Monoclinic Mn16AlGe12 from first principles

The starting structure is that of Mg16GaAl12 (Cm), with Mg replaced by Mn, Al replaced by Ge, and Ga replaced by Al.

Method
VASP relaxed the atoms and the lattice in PBE, with PBE PAW potentials (Al, Mn_pv, Ge_d), a 520 eV cutoff, Gaussian smearing of 0.1 eV and 4×4×4 k-points along the computed cell's own vectors. The spins are collinear and spin–orbit coupling is left out, so no moment has an orbital part. An atom's moment is the part within a sphere round it, so the atoms' moments needn't add up to the cell's. In a test, such moments on V to Ni lay typically 0.2 to 0.4 μB from measured ordered moments.

Computing times, on virtual CPUs of a shared Intel Xeon server
Method | k-points | Work | Runs | Total CPU time
PBE (VASP) | 4×4×4 | 1 cell of 29 atoms, relaxed | 5 | 48 h
A total includes any relaxation, mostly from another method's geometry, and further runs for band edges, spin states, other properties or references, whose cells and meshes can differ.

The atoms moved far, or the cell changed much in shape, as it relaxed. So its bonds may not be those of the starting structure. The PBE formation energy is against the pure elements, each relaxed by the same method, and has no fitted corrections. In a test on known compounds, such values lay typically 0.05 eV per atom from measured enthalpies, and over 0.18 in one case of ten.

Results
Property | Method and value
Net spin moment of the 29-atom cell | PBE gives 19.55 μB
Formation energy | PBE gives 0.028 eV/atom
Volume | PBE gives 13.76 Å³ per atom

In PBE the state given has antiparallel spins that don't cancel, and no gap or one of under 0.1 eV. Its spins started with sizes of 4 μB on Mn. The crystal was relaxed from a start with parallel spins. No other order was tried, so the true one is left open. The relaxation kept the symmetry of the atoms and their starting spins. Any distortions of under 0.02 Å were then averaged out.

As the formation energy is positive, the crystal is unstable against its elements in this method.

Structure
The crystal is monoclinic, Cm (No. 8), with a = 8.776 Å, b = 12.287 Å, c = 8.384 Å, β = 118.0°. These and the sites are of the conventional cell, and the computed one has 29 atoms.

Element | Site | Position | Spin moment in PBE (μB)
Al | 2a | 0.3461, 0, 0.7247 | −0.06
Mn | 2a | 0.0974, 0, 0.2193 | 0.51
Mn | 2a | 0.8230, 0, 0.2083 | 1.74
Mn | 2a | 0.6042, 0, 0.6249 | 2.67
Mn | 2a | 0.9133, 0, 0.9281 | 0.52
Mn | 4b | 0.4717, 0.1183, 0.0402 | 2.26
Mn | 4b | 0.1140, 0.3101, 0.4688 | 2.20
Mn | 4b | 0.0700, 0.0959, 0.4747 | 1.42
Mn | 4b | 0.1789, 0.1942, 0.0407 | 2.50
Mn | 4b | 0.4431, 0.1942, 0.6772 | 1.81
Mn | 4b | 0.2934, 0.3224, 0.3343 | −2.59
Ge | 2a | 0.6110, 0, 0.3248 | −0.08
Ge | 2a | 0.2364, 0, 0.0215 | −0.08
Ge | 4b | 0.1799, 0.3896, 0.9224 | −0.09
Ge | 4b | 0.4043, 0.3896, 0.6855 | −0.05
Ge | 4b | 0.3274, 0.1140, 0.3907 | −0.07
Ge | 4b | 0.4836, 0.3018, 0.1770 | −0.07
Ge | 4b | 0.2182, 0.1980, 0.7626 | −0.09